Crystal record: Li2GaInO4 (C2/m)

Li2GaInO4 was derived from Li2GaAlO4 (C2/m; itself made from LiAlO2 by substitution) by replacing Al by In.

How was it computed?
We optimised the atoms and lattice with plane-wave PBEsol, keeping the symmetry. We then ran the hybrid HSE06 on the result. For comparison we relaxed it with the machine-learned potential PET-OMat-S and r2SCAN.

Computing times, on virtual CPUs of a shared Intel Xeon (Granite Rapids) server
Method | k-points | One run
PBEsol | 13×13×7 | 3.8 min on 1 CPU
r2SCAN | 13×13×7 | 3 min on 1 CPU
HSE06 | 7×7×4 | 3.5 min on 2 CPUs
PET-OMat-S | n/a | under 1 s on 1 CPU
One run is the wall time to compute the 8-atom cell from scratch, at fixed geometry with those k-points, plus any analysis of its bands, orbitals and charges, which differs between methods.

Where are the atoms?
{"space_group": "C2/m (No. 12)", "abc_angstrom": [9.902, 3.023, 5.366], "angles": [90, 98.2, 90], "sites": [["Li", "4i", 0.2594, 0, 0.2821], ["O", "4i", 0.1166, 0, 0.8371], ["O", "4i", 0.6144, 0, 0.3803], ["In", "2b", 0, 0.5, 0], ["Ga", "2c", 0, 0, 0.5]]}

Li has 5 O at 2.05 to 2.20 Å; In has 6 O at 2.16 to 2.19 Å; Ga has 6 O at 2.00 to 2.05 Å.

What does the calculation predict?
Property | Method and value
Band gap (eV) | PBEsol gives 2.85, HSE06 gives 4.51, r2SCAN gives 3.58
Formation energy (eV/atom) | PBEsol gives −1.887, r2SCAN gives −2.030
Volume per atom (Å³) | PBEsol gives 9.93, PET-OMat-S gives 10.35, r2SCAN gives 9.92
Bulk modulus (GPa) | PET-OMat-S gives 101
Harmonic-mean electron mass (m_e) | PBEsol gives 0.356, r2SCAN gives 0.378

In PBEsol the gap is indirect; the valence edge is mainly O p.

What is known of its stability?
At 0 K, PET-OMat-S finds no imaginary vibration in a supercell of 64 atoms.